Relaxed structures: Cu2TlSe2

Films of Cu2TlSe2 with (101) faces were cut to different thicknesses. Each has the bulk's composition, and bare surfaces. Indices refer to the conventional cell of the ordered crystal (I4/mmm). The in-plane lattice was held at the bulk's, and all atoms relaxed.

The (101) surface of Cu2TlSe2 (I4/mmm), 3.7 Å film, relaxed in PBEsol (VASP):
5
Lattice="3.7815 0 0 -1.8908 7.3121 0 0 0 15.6231" pbc="T T F"
Se 1.891 1.245 6.574
Cu 0 2.349 7.236
Tl 1.891 6.334 7.812
Cu 1.891 3.008 8.387
Se 0 4.111 9.049

The (101) surface of Cu2TlSe2 (I4/mmm), 7.3 Å film, relaxed in PBEsol (VASP):
10
Lattice="3.7815 0 0 -1.8908 7.3121 0 0 0 19.2769" pbc="T T F"
Se 1.891 1.263 6.381
Cu 0 2.323 7.176
Tl 1.891 6.58 7.898
Cu 1.891 2.379 8.743
Se 0 3.922 8.924
Se 1.891 0.457 10.353
Cu 0 2 10.534
Tl 1.891 5.111 11.379
Cu 1.891 2.056 12.101
Se 0 3.116 12.896

The (101) surface of Cu2TlSe2 (I4/mmm), 11.0 Å film, relaxed in PBEsol (VASP):
15
Lattice="3.7815 0 0 -1.8908 7.3121 0 0 0 22.9307" pbc="T T F"
Se 1.891 1.33 6.321
Cu 0 2.352 7.171
Tl 1.891 6.583 7.782
Cu 1.891 2.395 8.712
Se 0 3.883 9.011
Se 1.891 0.408 10.225
Cu 0 1.932 10.513
Tl 1.891 5.357 11.465
Cu 1.891 1.469 12.417
Se 0 2.993 12.706
Se 0 6.831 13.919
Cu 0 1.007 14.219
Tl 1.891 4.13 15.149
Cu 1.891 1.049 15.76
Se 0 2.071 16.61
